Crystal record: Hg6Se2Te3S (C2)

Hg6Se2Te3S was built from Pb3SeTe2 (Immm) by replacing Pb by Sn, then replacing 25% of the Te by S in an ordered pattern, then replacing Sn by Hg.

Method
Our DFT code relaxed the cell in PBEsol, with our DFT code's soft PAW datasets, plane waves to 420 eV, Gaussian smearing of 0.1 eV. A copy was also relaxed with the machine-learned potential SevenNet-l3i5.

Computing times, on virtual CPUs of a shared AMD EPYC server
Method | k-points | One run
PBEsol (our DFT code) | 5×5×4 | 2.7 min on 1 CPU
TASK (VASP) | 5×5×4 | not given
SevenNet-l3i5 | n/a | under 1 s on 1 CPU
One run is the wall time to compute the 12-atom cell from scratch, at fixed geometry with those k-points, plus any analysis of its bands, orbitals and charges, which differs between methods.

A machine-learned potential finds that this structure, once disturbed, distorts and gains at least 14 meV per atom. The formation energy's elemental references include the S8 molecule.

Structure
The crystal is monoclinic (C2). Its primitive cell in fractional coordinates:
a, b, c = 7.419, 7.419, 7.525 Å; α, β, γ = 102.64°, 77.36°, 59.19°
Se 0.7775 0.2775 0.75
Se 0.2224 0.7224 0.25
S 0.12 0.62 0.75
Te 0.5585 0.0585 0.25
Te 0.4465 0.9465 0.75
Te 0.8829 0.3829 0.25
Hg 0.0018 0.9822 0.9886
Hg 0.4822 0.5018 0.5114
Hg 0.1552 0.1691 0.5039
Hg 0.6691 0.6552 0.9961
Hg 0.3341 0.3497 0.9996
Hg 0.8497 0.8341 0.5004

Properties
Property | PBEsol | SevenNet-l3i5
Formation energy (eV/atom) | −0.080 | −0.124
Volume per atom (Å³) | 26.57 | 32.31
Highest TO phonon at Γ (cm⁻¹) | 270 | 295

It has no band gap in PBEsol. r2SCAN in our DFT code has no result, as it relaxes the crystal to another structure.

Stability
At 0 K, PBEsol finds it unstable, with imaginary vibration at the zone centre (down to 50i cm⁻¹).